V2ZrS5Te (P3m1)

This crystal was derived from W2MoS5Te (P3m1; itself made from WS2 by substitution) by replacing W by V, then replacing Mo by Zr.

Method
r2SCAN+D3(BJ): meta-GGA DFT, gave the structure
HSE06+D3(BJ): hybrid DFT, relaxed for itself
rVV10: plane-wave DFT, relaxed for itself

Computing times, on virtual CPUs of a shared AMD EPYC server
Method | k-points | One run
r2SCAN+D3(BJ) | 11×11×2 | 2 min on 1 CPU
rVV10 | 11×11×2 | 71 s on 1 CPU
r2SCAN+rVV10 | 11×11×2 | 87 s on 1 CPU
HISS | 6×6×1 | 2.7 min on 2 CPUs
HSE06+D3(BJ) | 10×10×2 | 1.9 min on 8 CPUs
PBEsol+DMFT (w2dynamics) | 12×12×2 | not given
One run is the wall time to compute the 9-atom cell from scratch, at fixed geometry with those k-points, plus any analysis of its bands, orbitals and charges, which differs between methods. DMFT's k-points and times are for primitive cells, which can have fewer atoms, and one run covers its bands and all the iterations of its loop.

r2SCAN+D3(BJ) tends to overstate a metal's moments. The formation energy's elemental references include the S8 molecule. HSE06+D3(BJ): In tests on layered crystals, this functional made a layer's own lattice about 1% too small, and put the layers about 3% too close. HSE06+D3(BJ) tends to make a metal's bands too wide and its moments too large, so a GGA is often nearer to measurement. The density of states is a broadened average over interpolated bands, and can be 20% or more from the value at the Fermi level itself. Bulk V2ZrS5Te was computed with parallel spins. At its relaxed geometry under rVV10, the lower of two antiparallel starts ends within 15 meV per magnetic atom, so the true order is left open. That test may not hold for r2SCAN+D3(BJ), which finds much larger moments.

Structure
The crystal is trigonal, P3m1 (No. 156), with a = 3.393 Å, c = 18.421 Å. Its sites are S 1a (0, 0, 0.5808), 1c (2/3, 1/3, 0.9266), 1c (2/3, 1/3, 0.0815), 1b (1/3, 2/3, 0.2448), 1b (1/3, 2/3, 0.4195); Zr 1c (2/3, 1/3, 0.3320); Te 1a (0, 0, 0.7531); V 1a (0, 0, 0.0045), 1b (1/3, 2/3, 0.6512).

Properties
Property | r2SCAN+D3(BJ) | HSE06+D3(BJ) | rVV10
Formation energy (eV/atom) | −1.117 | −1.128 | −0.983
Spin moment per atom (μB) | 0.22 | 0.22 | 0.19
Volume per atom (Å³) | 20.41 | 19.09 | 20.94
Bulk modulus (GPa) | n/a | n/a | 42
Density of states at E_F (states/eV per atom) | 0.23 | 0.09 | 0.58

It has no band gap in r2SCAN+D3(BJ). It has none in HSE06+D3(BJ) either. Dynamical mean-field theory (PBEsol+DMFT in w2dynamics; U = 4.9 eV and J = 0.64 eV on V d; a static U of 3 eV on S p and 2 eV on Te p) describes the paramagnet at 600 K. Such results depend on U and J, and some true Mott insulators stay metals. The paramagnet is a metal whose quasiparticles are damped, so its mass enhancement is rough. It has a mass enhancement of 1.6 and no large unscreened d moment.

Stability
At 0 K, r2SCAN+D3(BJ) finds no imaginary vibration at the zone centre.